Relaxed structures: HfZr3Si4S4

The amount of As in HfZr3Si4S4 was varied, by putting it in place of one Si atom in cells of 24 and 12 atoms. In each cell the atoms and the lattice relaxed.

HfZr3Si4S4 (I4mm), relaxed in r2SCAN (VASP):
{"group": "I4mm", "cell": {"a": 5.002, "c": 16.276}, "sites": [["Hf", "2a", 0, 0, 0.8837], ["S", "2a", 0, 0, 0.0599], ["S", "2a", 0, 0, 0.561], ["S", "4b", 0, 0.5, 0.4385], ["Si", "8c", 0.2496, 0.2496, 0.7505], ["Zr", "2a", 0, 0, 0.3839], ["Zr", "4b", 0, 0.5, 0.1162]]}

HfZr3Si4S4 (I4mm), relaxed in RPBE (VASP):
{"group": "I4mm", "cell": {"a": 5.03, "c": 16.492}, "sites": [["Hf", "2a", 0, 0, 0.8831], ["S", "2a", 0, 0, 0.0606], ["S", "2a", 0, 0, 0.5616], ["S", "4b", 0, 0.5, 0.4381], ["Si", "8c", 0.2498, 0.2498, 0.7504], ["Zr", "2a", 0, 0, 0.383], ["Zr", "4b", 0, 0.5, 0.117]]}

HfZr3Si4S4 (I4mm), relaxed in SCAN (VASP):
{"group": "I4mm", "cell": {"a": 4.992, "c": 16.248}, "sites": [["Hf", "2a", 0, 0, 0.8835], ["S", "2a", 0, 0, 0.0597], ["S", "2a", 0, 0, 0.5612], ["S", "4b", 0, 0.5, 0.4381], ["Si", "8c", 0.2495, 0.2495, 0.7507], ["Zr", "2a", 0, 0, 0.384], ["Zr", "4b", 0, 0.5, 0.1163]]}

As substituting for Si in HfZr3Si4S4 (I4mm), 12.5% As, relaxed in r2SCAN (VASP):
24
Lattice="-7.1274 0 0 0 7.1282 0.0005 0 -3.5646 -8.0566" pbc="T T T"
Zr -5.35 -0.001 -5.887
Zr -1.778 -0.001 -5.887
Zr -5.33 3.564 -5.9
Zr -1.798 3.564 -5.9
S -3.564 -1.783 -5.005
S 0 -1.79 -4.993
S -3.564 1.782 -4.983
S 0 1.79 -5.013
S -5.345 3.564 -3.05
S -1.782 3.564 -3.05
S -5.355 0 -3.032
S -1.773 0 -3.032
Hf -3.564 1.779 -2.166
Zr 0 1.802 -2.159
Zr -3.564 5.349 -2.168
Hf 0 5.324 -2.159
Si -3.564 0.002 -0.015
As 0 -0.002 -0.009
Si -5.299 1.827 -0.009
Si -1.828 1.827 -0.009
Si -3.564 3.563 -0.007
Si 0 3.567 -0.001
Si -5.304 5.301 -0.008
Si -1.823 5.301 -0.008

As substituting for Si in HfZr3Si4S4 (I4mm), 12.5% As, relaxed in PBEsol (GPAW):
24
Lattice="-7.0654 0 0 0 7.0673 0.0007 0 -3.5345 -7.9697" pbc="T T T"
Si 0 0 -7.966
Zr -5.303 -0.001 -5.804
Zr -1.762 -0.001 -5.804
Zr -5.286 3.533 -5.82
Zr -1.779 3.533 -5.82
S -3.533 -1.768 -4.938
S 0 -1.775 -4.928
S -3.533 1.767 -4.922
S 0 1.774 -4.944
S -5.307 0 -3.02
S -1.758 0 -3.02
S -5.298 3.533 -3.035
S -1.768 3.533 -3.035
Hf -3.533 1.765 -2.161
Zr 0 1.784 -2.152
Zr -3.533 5.303 -2.162
Hf 0 5.281 -2.152
Si -3.533 0.001 -0.012
As 0 0 -0.006
Si -5.258 1.808 -0.005
Si -1.807 1.808 -0.005
Si -3.533 3.534 -0.003
Si -5.26 5.259 -0.004
Si -1.806 5.259 -0.004

As substituting for Si in HfZr3Si4S4 (I4mm), 12.5% As, relaxed in RPBE (VASP):
24
Lattice="-7.1767 0 0 0 7.1789 0.0007 0 -3.5902 -8.1361" pbc="T T T"
Si 0 0.001 -8.134
Zr -5.364 3.589 -5.962
Zr -1.812 3.589 -5.962
Zr -5.387 -0.001 -5.948
Zr -1.79 -0.001 -5.948
S -3.588 -1.796 -5.056
S 0 1.803 -5.066
S 0 -1.804 -5.048
S -3.588 1.795 -5.036
S -5.393 0 -3.063
S -1.784 0 -3.063
S -5.382 3.589 -3.08
S -1.795 3.589 -3.08
Hf -3.588 1.792 -2.186
Zr 0 1.817 -2.174
Zr -3.588 5.387 -2.184
Hf 0 5.359 -2.178
Si -3.588 0.001 -0.013
As 0 -0.001 -0.007
Si -5.336 1.841 -0.006
Si -1.841 1.841 -0.006
Si -3.588 3.589 -0.004
Si -5.339 5.338 -0.005
Si -1.838 5.338 -0.005

As substituting for Si in HfZr3Si4S4 (I4mm), 25% As, relaxed in r2SCAN (VASP):
12
Lattice="3.5905 3.5908 0.0002 3.5905 -3.5908 -0.0002 -3.5905 -0.0006 -8.0039" pbc="T T T"
Zr -1.769 -0.001 -5.858
Zr 1.769 -0.001 -5.858
S 0 -1.81 -4.964
S 0 1.809 -4.985
S 1.78 0 -3.013
S 5.401 0 -3.013
Zr 3.59 -1.767 -2.146
Hf 3.59 1.765 -2.145
Si 1.792 -1.796 -0.008
As 0 -0.001 -0.008
Si 3.59 0.004 -0.008
Si 1.799 1.795 -0.008

As substituting for Si in HfZr3Si4S4 (I4mm), 25% As, relaxed in PBEsol (GPAW):
12
Lattice="3.5578 3.5586 0.0005 3.5578 -3.5586 -0.0005 -3.5578 -0.0011 -7.9137" pbc="T T T"
Zr -1.757 -0.002 -5.773
Zr 1.757 -0.002 -5.773
S 0 -1.794 -4.898
S 0 1.792 -4.914
S 1.763 0 -2.999
S 5.352 0 -2.999
Zr 3.558 -1.756 -2.141
Hf 3.558 1.755 -2.14
Si 1.777 -1.78 -0.005
As 0 0.002 -0.004
Si 3.558 0.002 -0.005
Si 1.781 1.779 -0.004

As substituting for Si in HfZr3Si4S4 (I4mm), 25% As, relaxed in RPBE (VASP):
12
Lattice="3.6139 3.6188 0.0004 3.6139 -3.6188 -0.0004 -3.6139 -0.001 -8.0913" pbc="T T T"
Zr -1.778 -0.003 -5.928
Zr 1.778 -0.003 -5.928
S 0 -1.826 -5.024
S 0 1.824 -5.043
S 1.79 0.001 -3.045
S 5.438 0.001 -3.045
Zr 3.614 -1.777 -2.163
Hf 3.614 1.777 -2.166
As 0 0.001 -0.007
Si 3.614 0.003 -0.007
Si 1.81 1.808 -0.004
Si 5.418 1.808 -0.004

As substituting for Si in HfZr3Si4S4 (I4mm), 25% As, relaxed in SCAN (VASP):
12
Lattice="3.5839 3.5844 -0.0003 3.5839 -3.5844 0.0003 -3.5839 0.0007 -7.9833" pbc="T T T"
Zr -1.767 0 -5.844
Zr 1.767 0 -5.844
S 0 1.809 -4.976
S 0 -1.805 -4.945
S 1.774 0 -3
S 5.393 0 -3
Zr 3.584 -1.764 -2.142
Hf 3.584 1.758 -2.135
Si 1.787 -1.793 -0.012
As 0 0 -0.011
Si 3.584 0.005 -0.011
Si 1.797 1.792 -0.012
